Relaxed structures: Mn3Ga

In Mn3Ga, a fraction x of the Ga atoms was replaced by In. Every composition used one cell of 12 atoms with 3 of these sites, and the atoms and the lattice relaxed.

Mn3Ga (P-6m2), spin-polarized, relaxed in PBEsol (Quantum ESPRESSO):
{"group": "P-6m2", "cell": {"a": 2.559, "c": 7.954}, "sites": [["Ga", "1a", 0, 0, 0], ["Mn", "1b", 0, 0, 0.5], ["Mn", "2h", "1/3", "2/3", 0.2621]]}

Mn3In (P-6m2), spin-polarized, relaxed in PBEsol (Quantum ESPRESSO) (doubtful):
{"group": "P-6m2", "cell": {"a": 2.818, "c": 8.097}, "sites": [["In", "1a", 0, 0, 0], ["Mn", "1b", 0, 0, 0.5], ["Mn", "2h", "1/3", "2/3", 0.2859]]}
